Relaxed structures: LaTeSe2O

In LaTeSe2O, every La atom was replaced by Y or Lu. Each began in the structure of LaTeSe2O, and the atoms and the lattice relaxed within its symmetry.

YTeSe2O (P4/nmm), relaxed in PBEsol (VASP):
{"group": "P4/nmm", "origin": 2, "cell": {"a": 3.996, "c": 13.537}, "sites": [["O", "2a", 0.25, 0.75, 0], ["Se", "2c", 0.25, 0.25, 0.1878], ["Se", "2c", 0.25, 0.25, 0.6101], ["Te", "2c", 0.25, 0.25, 0.3783], ["Y", "2c", 0.25, 0.25, 0.9209]]}

LuTeSe2O (P4/nmm), relaxed in PBEsol (VASP):
{"group": "P4/nmm", "origin": 2, "cell": {"a": 3.964, "c": 13.494}, "sites": [["Lu", "2c", 0.25, 0.25, 0.9228], ["O", "2a", 0.25, 0.75, 0], ["Se", "2c", 0.25, 0.25, 0.1861], ["Se", "2c", 0.25, 0.25, 0.6103], ["Te", "2c", 0.25, 0.25, 0.3774]]}

YTeSe2O (P4/nmm), held on the lattice of LaTeSe2O, relaxed in r2SCAN (VASP):
{"group": "P4/nmm", "origin": 2, "cell": {"a": 4.151, "c": 13.884}, "sites": [["O", "2a", 0.25, 0.75, 0], ["Se", "2c", 0.25, 0.25, 0.1863], ["Se", "2c", 0.25, 0.25, 0.6152], ["Te", "2c", 0.25, 0.25, 0.3713], ["Y", "2c", 0.25, 0.25, 0.9254]]}

YTeSe2O (P4/nmm), held on the lattice of LaTeSe2O, relaxed in PBEsol (VASP):
{"group": "P4/nmm", "origin": 2, "cell": {"a": 4.109, "c": 13.688}, "sites": [["O", "2a", 0.25, 0.75, 0], ["Se", "2c", 0.25, 0.25, 0.1869], ["Se", "2c", 0.25, 0.25, 0.6102], ["Te", "2c", 0.25, 0.25, 0.3765], ["Y", "2c", 0.25, 0.25, 0.9246]]}
